Crystal record: PdFeCo6 (Cmmm)

This crystal was modelled from MnFeCo6 (Cmmm; itself made from FeCo3 by substitution) by replacing Mn by Pd.

How was it computed?
The DFT code relaxed the cell in PBEsol, with the DFT code's soft PAW datasets, plane waves to 420 eV, Gaussian smearing of 0.1 eV. A copy was also relaxed with the hybrid HSE03 and the machine-learned potential PET-OMat-S.

Computing times, on virtual CPUs of a shared AMD EPYC server
Method | k-points | One run
PBEsol | 9×9×16 | 1.9 min on 2 CPUs
r2SCAN | 9×9×16 | 1.9 min on 2 CPUs
HSE03 | 7×7×13 | 73 s on 16 CPUs
PET-OMat-S | n/a | 1.2 s on 1 CPU
PBEsol+DMFT (w2dynamics) | 14×8×8 | not given
One run is the wall time to compute the 8-atom cell from scratch, at fixed geometry with those k-points, plus any analysis of its bands, orbitals and charges, which differs between methods. DMFT's k-points and times are for primitive cells, which can have fewer atoms, and one run covers its bands and all the iterations of its loop.

HSE03 tends to make a metal's bands too wide and its moments too large, so a GGA is often nearer to measurement. HSE03 is the screened hybrid HSE with about the range that was first printed for it, which is shorter than HSE06's. Bulk PdFeCo6 was computed with parallel spins. At its relaxed geometry under PBEsol, one antiparallel start ends about 50 meV per magnetic atom higher, and no other order was tried.

Where are the atoms?
{"space_group": "Cmmm (No. 65)", "abc_angstrom": [5.063, 13.922, 2.525], "angles": [90, 90, 90], "sites": [["Pd", "2b", 0, 0.5, 0], ["Fe", "2a", 0, 0, 0], ["Co", "8q", 0.2396, 0.1314, 0.5], ["Co", "4i", 0, 0.2521, 0]]}

What does the calculation predict?
Property | Method and value
Formation energy (eV/atom) | PBEsol gives 0.057, PET-OMat-S gives 0.040
Spin moment per atom (μB) | PBEsol gives 1.60, HSE03 gives 1.96
Volume per atom (Å³) | PBEsol gives 11.12, HSE03 gives 12.53, PET-OMat-S gives 11.61
Bulk modulus (GPa) | PBEsol gives 227, PET-OMat-S gives 171

It has no band gap in PBEsol, and the states at the Fermi level are mainly Co d. It has none in HSE03 either. The hybrid HSE06 in a DFT program has no result, as it relaxes the crystal to another structure. Dynamical mean-field theory (PBEsol+DMFT in w2dynamics; U = 7.3 eV and J = 0.88 eV on Co d; U = 6.6 eV and J = 0.82 eV on Fe d; U = 5.1 eV and J = 0.7 eV on Pd d) describes the paramagnet at 600 K. Such results depend on U and J. The paramagnet is a metal whose carriers scatter off the localised d electrons of Fe, so no mass enhancement is given. It has unscreened d moments of up to 2.2 μB.

What is known of its stability?
At 0 K, PBEsol finds no imaginary vibration at the zone centre. In PBEsol it is unstable against its elements.